Relaxed structures: B4P2AsSb

One point defect at a time was put into B4P2AsSb: P vacancy (site 2 of 2); As vacancy; Sb vacancy. The perfect cell has 72 atoms. Its lattice was held, and the atoms relaxed.

A neutral P vacancy (site 2 of 2) in B4P2AsSb (R3m), 72-atom cell, spin-polarized, relaxed in r2SCAN:
71
Lattice="-10.1508 0 0 5.0754 8.7908 0 1.6918 -0.9768 -11.0819" pbc="T T T"
B 0 1.956 -10.951
B -1.69 4.883 -10.957
B 1.689 4.883 -10.951
B -6.767 1.953 -10.943
B -3.384 1.954 -10.945
B -5.074 4.884 -10.928
B -3.383 7.813 -10.928
B -0.001 7.814 -10.945
B 3.384 7.814 -10.926
As -6.767 0 -10.255
As -3.384 0 -10.256
As -5.075 2.93 -10.255
As -1.692 2.931 -10.256
As 1.692 2.93 -10.255
As -0.001 5.86 -10.256
As 0 -0.005 -10.233
As -3.387 5.863 -10.233
As 3.388 5.863 -10.233
B -6.775 -0.005 -8.174
B -3.376 -0.005 -8.174
B 0 0.279 -8.221
B -5.075 2.939 -8.174
B -1.694 2.929 -8.166
B 1.695 2.929 -8.166
B -3.141 5.72 -8.221
B 3.142 5.721 -8.221
B 0 5.863 -8.166
P -5.075 0.977 -7.553
P -1.687 0.988 -7.549
P 1.687 0.989 -7.549
P -3.372 3.905 -7.549
P 0.001 3.907 -7.548
P 3.371 3.905 -7.549
P -1.684 6.828 -7.549
P 1.684 6.827 -7.549
B -5.075 0.977 -5.588
B -1.689 0.98 -5.587
B 1.688 0.98 -5.588
B -3.38 3.908 -5.588
B 0.001 3.906 -5.583
B 3.379 3.908 -5.588
B -1.69 6.834 -5.588
B 1.691 6.833 -5.587
B -5.076 6.838 -5.473
P -6.768 1.954 -4.955
P -3.383 1.952 -4.953
P -5.077 4.897 -4.988
P -1.691 4.883 -4.957
P -3.396 7.809 -4.988
P 0.001 7.815 -4.953
P 3.394 7.808 -4.985
P 0 1.953 -4.95
P 1.692 4.884 -4.95
B -6.767 1.954 -3.032
B -3.384 1.951 -3.029
B 0 1.952 -3.025
B -5.078 4.886 -3.047
B -1.691 4.884 -3.036
B 1.694 4.885 -3.025
B -3.386 7.815 -3.047
B 0.002 7.816 -3.029
B 3.384 7.814 -3.044
Sb -3.385 5.861 -2.15
Sb -6.769 -0.001 -2.141
Sb -3.38 -0.002 -2.13
Sb -0.002 -0.005 -2.134
Sb -5.075 2.933 -2.141
Sb -1.692 2.932 -2.139
Sb 1.692 2.93 -2.134
Sb -0.002 5.86 -2.139
Sb 3.387 5.865 -2.134

A neutral P vacancy (site 2 of 2) in B4P2AsSb (R3m), 72-atom cell, spin-polarized, relaxed in PBEsol:
71
Lattice="-10.1057 0 0 5.0529 8.7518 0 1.6843 -0.9724 -11.0396" pbc="T T T"
B -6.737 1.945 -10.898
B -3.368 1.947 -10.901
B 0 1.947 -10.906
B -5.052 4.863 -10.886
B -1.683 4.861 -10.913
B 1.683 4.861 -10.906
B -3.369 7.778 -10.886
B -0.001 7.778 -10.901
B 3.37 7.778 -10.883
As -6.737 0 -10.213
As -3.369 0 -10.215
As 0.001 -0.007 -10.188
As -5.052 2.917 -10.213
As -1.684 2.918 -10.214
As 1.684 2.917 -10.211
As -3.373 5.837 -10.189
As 0 5.834 -10.214
As 3.375 5.837 -10.188
B 0.001 0.268 -8.178
B -3.136 5.7 -8.179
B 3.137 5.7 -8.178
B -6.745 -0.004 -8.138
B -3.361 -0.004 -8.138
B -5.053 2.926 -8.138
B -1.685 2.917 -8.132
B 1.685 2.917 -8.131
B 0 5.835 -8.132
P -5.053 0.972 -7.526
P -1.68 0.981 -7.52
P 1.681 0.981 -7.52
P -3.36 3.888 -7.521
P 0.001 3.889 -7.52
P 3.359 3.889 -7.52
P -1.679 6.8 -7.521
P 1.679 6.799 -7.52
B -5.053 0.972 -5.566
B -1.683 0.977 -5.566
B 1.682 0.978 -5.567
B -3.365 3.888 -5.567
B 0.001 3.889 -5.562
B 3.363 3.889 -5.567
B -1.681 6.804 -5.567
B 1.681 6.803 -5.566
B -5.054 6.808 -5.46
P -5.055 4.873 -4.982
P -3.379 7.776 -4.982
P 3.377 7.775 -4.98
P -6.738 1.945 -4.942
P -3.369 1.944 -4.94
P 0 1.945 -4.938
P -1.684 4.862 -4.948
P 1.685 4.862 -4.938
P 0.001 7.78 -4.94
B -6.737 1.945 -3.025
B -3.369 1.942 -3.022
B 0 1.943 -3.019
B -5.055 4.866 -3.046
B -1.684 4.862 -3.034
B 1.686 4.863 -3.019
B -3.373 7.78 -3.046
B 0.002 7.781 -3.022
B 3.37 7.778 -3.043
Sb -6.74 -0.002 -2.127
Sb -3.364 -0.003 -2.116
Sb -0.002 -0.005 -2.121
Sb -5.053 2.921 -2.127
Sb -1.685 2.921 -2.125
Sb 1.685 2.917 -2.119
Sb -3.369 5.835 -2.139
Sb -0.003 5.834 -2.125
Sb 3.372 5.839 -2.121

A neutral As vacancy in B4P2AsSb (R3m), 72-atom cell, spin-polarized, relaxed in r2SCAN:
71
Lattice="-10.1508 0 0 5.0754 8.7908 0 1.6918 -0.9768 -11.0819" pbc="T T T"
B 1.692 -0.835 -10.987
B -1.568 4.813 -10.987
B 4.953 4.813 -10.987
B -6.764 1.951 -10.94
B -3.384 1.956 -10.945
B -0.003 1.952 -10.94
B 1.692 4.888 -10.94
B -0.002 7.813 -10.945
B 3.386 7.813 -10.945
As -6.773 -0.017 -10.253
As -3.383 0 -10.259
As 0.006 -0.017 -10.253
As -5.063 2.944 -10.253
As -1.704 2.944 -10.253
As 1.692 2.93 -10.256
As -0.018 5.864 -10.253
As 3.402 5.864 -10.253
B -6.77 -0.001 -8.173
B -3.383 0 -8.173
B 0.003 -0.001 -8.173
B -5.076 2.933 -8.173
B -1.691 2.933 -8.173
B 1.692 2.93 -8.172
B -0.002 5.859 -8.173
B 3.386 5.859 -8.173
B -3.384 5.861 -8.049
P -5.076 0.977 -7.556
P -1.691 0.976 -7.556
P 1.692 0.976 -7.554
P -3.384 3.92 -7.579
P -0.001 3.907 -7.556
P 3.385 3.908 -7.554
P -1.703 6.831 -7.579
P 1.692 6.837 -7.556
P 5.086 6.831 -7.578
B -5.075 0.977 -5.59
B -1.692 0.976 -5.589
B 1.692 0.976 -5.588
B -3.384 3.91 -5.595
B 0 3.907 -5.591
B 3.384 3.908 -5.588
B -1.695 6.836 -5.595
B 1.693 6.838 -5.589
B 5.078 6.836 -5.593
P -6.768 1.954 -4.954
P -3.383 1.953 -4.958
P 0 1.953 -4.957
P -5.074 4.886 -4.954
P -1.694 4.885 -4.961
P 1.692 4.885 -4.957
P -3.385 7.812 -4.954
P 0 7.814 -4.958
P 3.384 7.814 -4.954
B -6.767 1.953 -3.03
B -3.384 1.954 -3.033
B 0 1.953 -3.033
B -5.075 4.884 -3.028
B -1.693 4.884 -3.036
B 1.693 4.884 -3.033
B -3.384 7.813 -3.028
B -0.001 7.814 -3.033
B 3.385 7.813 -3.028
Sb -6.768 -0.001 -2.135
Sb -3.382 -0.001 -2.136
Sb 0 -0.011 -2.115
Sb -5.075 2.932 -2.135
Sb -1.692 2.931 -2.132
Sb 1.691 2.93 -2.131
Sb -3.393 5.866 -2.114
Sb 0 5.86 -2.132
Sb 3.393 5.866 -2.115

A neutral As vacancy in B4P2AsSb (R3m), 72-atom cell, spin-polarized, relaxed in PBEsol:
71
Lattice="-10.1057 0 0 5.0529 8.7518 0 1.6843 -0.9724 -11.0396" pbc="T T T"
B 1.684 -0.873 -10.933
B -6.735 1.944 -10.9
B -3.369 1.946 -10.903
B -0.002 1.944 -10.9
B -1.597 4.812 -10.932
B 4.967 4.812 -10.933
B 1.684 4.864 -10.9
B -0.001 7.779 -10.903
B 3.369 7.779 -10.903
As -6.745 -0.025 -10.212
As -3.368 0 -10.218
As 0.008 -0.025 -10.212
As -5.035 2.937 -10.212
As -1.702 2.936 -10.212
As 1.684 2.917 -10.216
As -0.026 5.84 -10.212
As 3.394 5.84 -10.212
B -6.739 0.001 -8.139
B -3.369 0 -8.14
B 0.002 0.001 -8.139
B -5.055 2.919 -8.139
B -1.683 2.919 -8.139
B 1.685 2.917 -8.137
B 0 5.833 -8.139
B 3.369 5.832 -8.139
B -3.369 5.835 -7.996
P -3.369 3.901 -7.554
P -1.694 6.802 -7.554
P 5.062 6.802 -7.554
P -5.053 0.973 -7.529
P -1.684 0.972 -7.529
P 1.684 0.972 -7.527
P 0 3.89 -7.53
P 3.369 3.89 -7.527
P 1.685 6.807 -7.529
B -5.053 0.972 -5.569
B -1.685 0.971 -5.568
B 1.684 0.971 -5.566
B -3.37 3.895 -5.573
B 0 3.89 -5.568
B 3.369 3.891 -5.566
B -1.689 6.805 -5.573
B 1.685 6.808 -5.568
B 5.056 6.805 -5.572
P -6.738 1.945 -4.942
P -3.368 1.943 -4.946
P 0 1.943 -4.944
P -5.052 4.865 -4.943
P -1.687 4.864 -4.949
P 1.686 4.863 -4.944
P -3.37 7.777 -4.943
P 0.001 7.78 -4.946
P 3.369 7.779 -4.942
B -6.737 1.945 -3.023
B -3.369 1.946 -3.027
B 0 1.943 -3.025
B -5.052 4.864 -3.022
B -1.686 4.863 -3.028
B 1.686 4.863 -3.025
B -3.37 7.778 -3.022
B -0.001 7.779 -3.027
B 3.371 7.778 -3.022
Sb -6.739 -0.001 -2.123
Sb -3.367 -0.001 -2.125
Sb 0 -0.012 -2.099
Sb -5.053 2.919 -2.123
Sb -1.684 2.918 -2.12
Sb 1.684 2.917 -2.119
Sb -3.379 5.84 -2.099
Sb 0 5.834 -2.12
Sb 3.379 5.84 -2.099

A neutral Sb vacancy in B4P2AsSb (R3m), 72-atom cell, spin-polarized, relaxed in r2SCAN:
71
Lattice="-10.1508 0 0 5.0754 8.7908 0 1.6918 -0.9768 -11.0819" pbc="T T T"
B -3.37 1.98 -10.956
B -5.065 4.891 -10.956
B -3.385 7.801 -10.956
B -0.016 7.789 -10.956
B -6.767 1.953 -10.94
B -0.005 1.968 -10.946
B 1.677 4.881 -10.946
B 3.375 7.819 -10.948
B -1.689 4.882 -10.789
As -6.773 -0.005 -10.266
As -3.398 0.008 -10.294
As 0.001 0.007 -10.283
As -5.074 2.938 -10.266
As -3.376 5.856 -10.263
As 3.378 5.856 -10.283
As -1.686 2.941 -10.247
As 1.693 2.93 -10.245
As -0.007 5.85 -10.247
B -6.768 -0.003 -8.177
B -3.392 0.005 -8.189
B -0.003 0.003 -8.189
B -5.074 2.933 -8.177
B -1.688 2.921 -8.164
B -3.394 5.867 -8.184
B 0.01 5.862 -8.164
B 3.379 5.861 -8.189
B 1.697 2.927 -8.135
P -5.079 0.979 -7.56
P -1.694 0.976 -7.56
P -3.382 3.907 -7.577
P -1.691 6.836 -7.577
P 1.691 6.84 -7.56
P 5.062 6.845 -7.593
P 1.692 0.957 -7.528
P -0.004 3.91 -7.533
P 3.401 3.917 -7.528
B 5.065 6.843 -5.654
B -5.077 0.978 -5.59
B -1.698 0.973 -5.591
B -3.38 3.917 -5.627
B 0.004 3.905 -5.554
B -1.699 6.83 -5.627
B 1.692 6.844 -5.591
B -8.458 0.95 -5.535
B -6.744 3.919 -5.535
P -3.386 1.964 -4.964
P -1.735 4.909 -4.966
P -0.01 7.811 -4.964
P 3.376 7.818 -4.961
P -6.76 1.949 -4.924
P -0.004 1.944 -4.937
P 1.698 4.892 -4.937
P -4.996 4.955 -4.947
P -3.406 7.71 -4.947
B -6.743 1.94 -2.993
B 0.005 1.934 -3.012
B -3.393 1.975 -3.037
B 1.711 4.889 -3.012
B -1.957 5.037 -3.046
B -4.559 5.342 -3.035
B -3.522 7.137 -3.035
B -0.023 7.812 -3.037
B 3.349 7.834 -3.032
Sb -6.895 -0.17 -2.157
Sb 0.044 -0.109 -2.152
Sb -4.992 3.125 -2.157
Sb 3.5 5.877 -2.152
Sb -3.425 0.024 -2.128
Sb 1.698 2.927 -2.129
Sb -1.741 3.007 -2.143
Sb -0.091 5.864 -2.143

A neutral Sb vacancy in B4P2AsSb (R3m), 72-atom cell, spin-polarized, relaxed in PBEsol:
71
Lattice="-10.1057 0 0 5.0529 8.7518 0 1.6843 -0.9724 -11.0396" pbc="T T T"
B -6.742 1.948 -10.897
B -3.357 1.961 -10.912
B -0.005 1.963 -10.912
B -5.035 4.862 -10.921
B 1.666 4.857 -10.912
B -3.359 7.764 -10.921
B -0.009 7.761 -10.912
B 3.369 7.779 -10.904
B -1.68 4.86 -10.761
As 0.01 0.008 -10.253
As 3.367 5.822 -10.253
As -6.739 -0.001 -10.226
As -3.375 0.004 -10.249
As -5.053 2.92 -10.226
As -1.678 2.925 -10.213
As 1.68 2.92 -10.194
As -3.36 5.829 -10.23
As -0.004 5.826 -10.213
B -3.372 0.002 -8.152
B 0.004 0.003 -8.158
B -3.373 5.837 -8.152
B 3.368 5.83 -8.158
B -6.737 0 -8.145
B -5.053 2.917 -8.145
B -1.682 2.91 -8.129
B 1.684 2.918 -8.084
B 0.007 5.836 -8.129
P -3.368 3.886 -7.56
P -1.681 6.808 -7.56
P 5.047 6.811 -7.567
P -5.055 0.973 -7.533
P -1.682 0.969 -7.534
P 1.685 0.951 -7.493
P -0.018 3.9 -7.487
P 3.387 3.9 -7.493
P 1.688 6.807 -7.534
B -5.052 0.972 -5.568
B -1.685 0.967 -5.569
B -3.369 3.895 -5.622
B -1.689 6.805 -5.622
B 1.689 6.811 -5.569
B 5.053 6.807 -5.625
B -8.422 0.946 -5.502
B -6.714 3.904 -5.502
B -0.022 3.903 -5.499
P -3.368 1.952 -4.954
P -0.006 7.775 -4.954
P 3.375 7.776 -4.951
P -6.731 1.941 -4.912
P -0.008 1.94 -4.915
P -4.961 4.917 -4.928
P -1.778 4.916 -4.926
P 1.685 4.872 -4.915
P -3.37 7.672 -4.928
B -6.724 1.937 -2.989
B -0.015 1.937 -2.994
B -3.367 1.96 -3.029
B 1.684 4.879 -2.994
B -2.351 5.247 -3.018
B -4.387 5.25 -3.019
B -3.372 7.009 -3.019
B -0.013 7.771 -3.029
B 3.38 7.773 -3.029
Sb -6.836 -0.136 -2.146
Sb 0.097 -0.132 -2.15
Sb -3.369 0 -2.112
Sb 1.681 2.919 -2.118
Sb -4.985 3.071 -2.146
Sb -1.749 3.071 -2.145
Sb -0.165 5.814 -2.145
Sb 3.532 5.817 -2.15
